Relaxed structures: InAlPSb

In InAlPSb, every Al atom was replaced by B or Ga. Each began in the structure of InAlPSb, and the atoms and the lattice relaxed within its symmetry.

InAlPSb (P3m1), relaxed in PBE (VASP):
{"group": "P3m1", "cell": {"a": 4.301, "c": 7.049}, "sites": [["Al", "1a", 0, 0, 0.5226], ["In", "1c", "2/3", "1/3", 0.9801], ["P", "1a", 0, 0, 0.8616], ["Sb", "1c", "2/3", "1/3", 0.3857]]}

InGaPSb (P3m1), held on the lattice of InAlPSb, relaxed in PBE (VASP):
{"group": "P3m1", "cell": {"a": 4.301, "c": 7.049}, "sites": [["Ga", "1a", 0, 0, 0.5218], ["In", "1c", "2/3", "1/3", 0.9797], ["P", "1a", 0, 0, 0.8622], ["Sb", "1c", "2/3", "1/3", 0.3863]]}
